Relaxed structures: ZnSnO3

In ZnSnO3, one Sn atom in 8 was replaced by In or Ta. All runs used one cell of 40 atoms, in which the atoms and the lattice relaxed.

In substituting for Sn in ZnSnO3 (R3c), 1 in 8, spin-polarized, relaxed in PBE (VASP):
{"group": "R3", "cell": {"a": 10.704, "c": 14.281}, "sites": [["In", "3a", 0, 0, 0.9927], ["O", "9b", 0.0169, 0.681, 0.9319], ["O", "9b", 0.0171, 0.837, 0.4305], ["O", "9b", 0.0172, 0.3374, 0.4282], ["O", "9b", 0.0196, 0.189, 0.9289], ["O", "9b", 0.1541, 0.0069, 0.5961], ["O", "9b", 0.1552, 0.1511, 0.1005], ["O", "9b", 0.1625, 0.6802, 0.43], ["O", "9b", 0.1642, 0.4859, 0.9297], ["Sn", "3a", 0, 0, 0.4975], ["Sn", "9b", 0.0003, 0.4998, 0.498], ["Sn", "9b", 0.001, 0.5009, 0.9983], ["Zn", "3a", 0, 0, 0.2051], ["Zn", "3a", 0, 0, 0.7142], ["Zn", "9b", 0.0014, 0.5001, 0.2153], ["Zn", "9b", 0.0027, 0.5015, 0.7132]]}

Ta substituting for Sn in ZnSnO3 (R3c), 1 in 8, relaxed in PBE (VASP):
{"group": "R3", "cell": {"a": 10.723, "c": 14.293}, "sites": [["O", "9b", 0.0136, 0.1643, 0.9281], ["O", "9b", 0.0158, 0.3387, 0.4292], ["O", "9b", 0.02, 0.681, 0.9291], ["O", "9b", 0.0201, 0.8398, 0.4298], ["O", "9b", 0.1515, 0.1455, 0.0919], ["O", "9b", 0.1544, 0.0031, 0.5962], ["O", "9b", 0.1605, 0.6787, 0.4295], ["O", "9b", 0.1613, 0.4801, 0.9292], ["Sn", "3a", 0, 0, 0.4998], ["Sn", "9b", 0.1666, 0.3343, 0.3312], ["Sn", "9b", 0.1668, 0.8319, 0.8309], ["Ta", "3a", 0, 0, 0.9973], ["Zn", "3a", 0, 0, 0.2214], ["Zn", "3a", 0, 0, 0.7178], ["Zn", "9b", 0.0003, 0.502, 0.214], ["Zn", "9b", 0.1662, 0.8298, 0.0526]]}
